PuNi3 (Pm-3m)

PuNi3 was derived from PuPt3 (Pm-3m) by replacing Pt by Ni.

PBEsol: plane-wave DFT (VASP), gave the structure
HSE06: hybrid DFT (our DFT code), relaxed for itself

Computing times, on virtual CPUs of a shared AMD EPYC server
Method | k-points | One run
PBEsol (VASP) | 10×10×10 | not given
r2SCAN+SOC (VASP) | 10×10×10 | not given
r2SCAN (our DFT code) | 10×10×10 | 59 s on 1 CPU
r2SCAN-L (VASP) | 10×10×10 | not given
HSE06 (our DFT code) | 8×8×8 | 71 s on 16 CPUs
HSE12s (our DFT code) | 8×8×8 | 97 s on 12 CPUs
One run is the wall time to compute the 4-atom cell from scratch, at fixed geometry with those k-points, plus any analysis of its bands, orbitals and charges, which differs between methods.

In compounds of U, Np and Pu the orbital moment opposes the spin and is usually the larger, so a spin moment doesn't compare with a measured moment. Several 5f metals to which DFT gives moments, such as δ-Pu and UAl2, really have no magnetic order. Spin-orbit coupling is strong in a 5f shell, and a method leaves it out unless its name or settings say otherwise. Energies that count from Pu use its fcc form with parallel spins, and not the stable α phase. PBEsol: Without a Hubbard U, the 5f levels lie too near the Fermi level, and PBEsol's volumes for magnetic 5f compounds are typically 4 to 5% below the measured ones. HSE06: A partly filled 5f shell can settle in one of several states, which need not be the lowest, nor the same in every cell. HSE06 tends to make a metal's bands too wide and its moments too large, so a GGA is often nearer to measurement. Bulk PuNi3 was computed with parallel spins. At its relaxed geometry under PBEsol, the lower of two antiparallel starts ends within 15 meV per magnetic atom, so the true order is left open.

Method | Formation energy (eV/atom) | Spin moment per atom (μB) | Volume per atom (Å³) | Bulk modulus (GPa)
PBEsol | −0.156 | 1.08 | 13.49 | 162
HSE06 | n/a | 1.16 | 14.05 | n/a

It has no band gap in PBEsol, and the states at the Fermi level are mainly Pu f and Ni d. It has none in HSE06 or HSE12s either.

At 0 K, PBEsol finds no imaginary vibration at the zone centre, though the machine-learned potential SevenNet-l3i5 finds a vibration that is very soft or unstable.

The crystal is cubic (Pm-3m). Its primitive cell in extended XYZ format, in Å:
4
Lattice="3.779 0 0 0 3.779 0 0 0 3.779" pbc="T T T"
Ni 0 1.889 1.889
Ni 1.889 1.889 0
Ni 1.889 0 1.889
Pu 0 0 0